Relaxed structures: Ti4Al2CN

The amount of Ga in Ti4Al2CN was varied, by putting it in place of one Al atom in cells of 32 and 16 atoms. In each cell the atoms and the lattice relaxed.

Ga substituting for Al in Ti4Al2CN (P-3m1), 12.5% Ga, relaxed in PBEsol (VASP):
{"group": "P3m1", "cell": {"a": 6.015, "c": 13.506}, "sites": [["Al", "1c", "2/3", "1/3", 0.2482], ["Al", "3d", 0.1667, 0.3334, 0.2482], ["Al", "3d", 0.5008, 0.0017, 0.7517], ["C", "1b", "1/3", "2/3", 0.5009], ["C", "3d", 0.333, 0.1665, 0.5007], ["Ga", "1a", 0, 0, 0.752], ["N", "1b", "1/3", "2/3", 0.9991], ["N", "3d", 0.3331, 0.1665, 0.9994], ["Ti", "1a", 0, 0, 0.0828], ["Ti", "1a", 0, 0, 0.4155], ["Ti", "1c", "2/3", "1/3", 0.5849], ["Ti", "1c", "2/3", "1/3", 0.9166], ["Ti", "3d", 0.0004, 0.5002, 0.4156], ["Ti", "3d", 0.0004, 0.5002, 0.083], ["Ti", "3d", 0.1664, 0.3329, 0.5859], ["Ti", "3d", 0.1666, 0.3332, 0.9155]]}

Ga substituting for Al in Ti4Al2CN (P-3m1), 25% Ga, relaxed in PBEsol (VASP):
16
Lattice="3.0096 0 0 -1.5048 2.6064 0 0 0 26.9078" pbc="T T T"
N 0 0 0.021
Ti 0 1.738 1.15
Al 1.505 0.869 3.38
Ti 0 1.738 5.636
C 0 0 6.789
Ti 1.505 0.869 7.933
Ga 0 1.738 10.112
Ti 1.505 0.869 12.269
N 0 0 13.392
Ti 0 1.738 14.522
Al 1.505 0.869 16.752
Ti 0 1.738 19.012
C 0 0 20.161
Ti 1.505 0.869 21.309
Al 0 1.738 23.57
Ti 1.505 0.869 25.799
